Relaxed structures: Ta2Nb3N5

Hydrostatic pressure was applied to Ta2Nb3N5. The atoms and the lattice relaxed at each pressure.

Ta2Nb3N5 (C2/m), unstable to distortion according to a learned potential, relaxed in r2SCAN (VASP):
{"group": "C2/m", "cell": {"a": 10.352, "b": 3.083, "c": 7.884, "beta": 121.18}, "sites": [["N", "2a", 0, 0, 0], ["N", "4i", 0.1019, 0.5, 0.393], ["N", "4i", 0.1934, 0, 0.818], ["Nb", "2c", 0, 0, 0.5], ["Nb", "4i", 0.2142, 0, 0.2994], ["Ta", "4i", 0.087, 0.5, 0.9003]]}

Ta2Nb3N5 (C2/m), unstable to distortion according to a learned potential, relaxed in PBEsol (VASP):
{"group": "C2/m", "cell": {"a": 10.28, "b": 3.084, "c": 7.674, "beta": 120.16}, "sites": [["N", "2a", 0, 0, 0], ["N", "4i", 0.1015, 0.5, 0.3954], ["N", "4i", 0.1952, 0, 0.8108], ["Nb", "2c", 0, 0, 0.5], ["Nb", "4i", 0.2083, 0, 0.2987], ["Ta", "4i", 0.0926, 0.5, 0.901]]}

Ta2Nb3N5 (C2/m), unstable to distortion according to a learned potential, relaxed in AM05 (SIESTA):
{"group": "C2/m", "cell": {"a": 10.298, "b": 3.083, "c": 7.692, "beta": 120.29}, "sites": [["N", "2a", 0, 0, 0], ["N", "4i", 0.101, 0.5, 0.394], ["N", "4i", 0.1944, 0, 0.8116], ["Nb", "2c", 0, 0, 0.5], ["Nb", "4i", 0.2091, 0, 0.2987], ["Ta", "4i", 0.0926, 0.5, 0.9021]]}

Ta2Nb3N5 (C2/m), at 2 GPa, relaxed in r2SCAN (VASP):
{"group": "C2/m", "cell": {"a": 10.33, "b": 3.077, "c": 7.861, "beta": 121.13}, "sites": [["N", "2a", 0, 0, 0], ["N", "4i", 0.1018, 0.5, 0.3929], ["N", "4i", 0.1935, 0, 0.8176], ["Nb", "2c", 0, 0, 0.5], ["Nb", "4i", 0.2139, 0, 0.2995], ["Ta", "4i", 0.0875, 0.5, 0.9005]]}

Ta2Nb3N5 (C2/m), at 2 GPa, relaxed in PBEsol (VASP):
{"group": "C2/m", "cell": {"a": 10.264, "b": 3.077, "c": 7.658, "beta": 120.15}, "sites": [["N", "2a", 0, 0, 0], ["N", "4i", 0.1011, 0.5, 0.395], ["N", "4i", 0.1951, 0, 0.8101], ["Nb", "2c", 0, 0, 0.5], ["Nb", "4i", 0.2083, 0, 0.2991], ["Ta", "4i", 0.0933, 0.5, 0.9016]]}

Ta2Nb3N5 (C2/m), at 2 GPa, relaxed in AM05 (SIESTA):
{"group": "C2/m", "cell": {"a": 10.279, "b": 3.078, "c": 7.672, "beta": 120.24}, "sites": [["N", "2a", 0, 0, 0], ["N", "4i", 0.1008, 0.5, 0.3939], ["N", "4i", 0.1945, 0, 0.8112], ["Nb", "2c", 0, 0, 0.5], ["Nb", "4i", 0.2089, 0, 0.2989], ["Ta", "4i", 0.0931, 0.5, 0.9024]]}

Ta2Nb3N5 (C2/m), at 4 GPa, relaxed in r2SCAN (VASP):
{"group": "C2/m", "cell": {"a": 10.311, "b": 3.072, "c": 7.839, "beta": 121.08}, "sites": [["N", "2a", 0, 0, 0], ["N", "4i", 0.1021, 0.5, 0.3934], ["N", "4i", 0.1937, 0, 0.8175], ["Nb", "2c", 0, 0, 0.5], ["Nb", "4i", 0.2135, 0, 0.2992], ["Ta", "4i", 0.0875, 0.5, 0.9001]]}

Ta2Nb3N5 (C2/m), at 4 GPa, relaxed in PBEsol (VASP):
{"group": "C2/m", "cell": {"a": 10.244, "b": 3.072, "c": 7.638, "beta": 120.11}, "sites": [["N", "2a", 0, 0, 0], ["N", "4i", 0.1009, 0.5, 0.3948], ["N", "4i", 0.1951, 0, 0.8095], ["Nb", "2c", 0, 0, 0.5], ["Nb", "4i", 0.2081, 0, 0.2992], ["Ta", "4i", 0.0938, 0.5, 0.9019]]}

Ta2Nb3N5 (C2/m), at 4 GPa, relaxed in AM05 (SIESTA):
{"group": "C2/m", "cell": {"a": 10.258, "b": 3.073, "c": 7.653, "beta": 120.2}, "sites": [["N", "2a", 0, 0, 0], ["N", "4i", 0.101, 0.5, 0.3943], ["N", "4i", 0.1947, 0, 0.8111], ["Nb", "2c", 0, 0, 0.5], ["Nb", "4i", 0.2086, 0, 0.2987], ["Ta", "4i", 0.0931, 0.5, 0.902]]}

Ta2Nb3N5 (C2/m), at 8 GPa, relaxed in r2SCAN (VASP):
{"group": "C2/m", "cell": {"a": 10.27, "b": 3.062, "c": 7.798, "beta": 121.0}, "sites": [["N", "2a", 0, 0, 0], ["N", "4i", 0.1022, 0.5, 0.3936], ["N", "4i", 0.1938, 0, 0.8169], ["Nb", "2c", 0, 0, 0.5], ["Nb", "4i", 0.213, 0, 0.299], ["Ta", "4i", 0.0881, 0.5, 0.9003]]}

Ta2Nb3N5 (C2/m), at 8 GPa, relaxed in PBEsol (VASP):
{"group": "C2/m", "cell": {"a": 10.21, "b": 3.063, "c": 7.583, "beta": 119.92}, "sites": [["N", "2a", 0, 0, 0], ["N", "4i", 0.099, 0.5, 0.3924], ["N", "4i", 0.1942, 0, 0.8063], ["Nb", "2c", 0, 0, 0.5], ["Nb", "4i", 0.2079, 0, 0.3006], ["Ta", "4i", 0.0971, 0.5, 0.9052]]}

Ta2Nb3N5 (C2/m), at 8 GPa, relaxed in AM05 (SIESTA):
{"group": "C2/m", "cell": {"a": 10.218, "b": 3.062, "c": 7.621, "beta": 120.17}, "sites": [["N", "2a", 0, 0, 0], ["N", "4i", 0.1011, 0.5, 0.3946], ["N", "4i", 0.195, 0, 0.8108], ["Nb", "2c", 0, 0, 0.5], ["Nb", "4i", 0.2083, 0, 0.2988], ["Ta", "4i", 0.0932, 0.5, 0.9016]]}
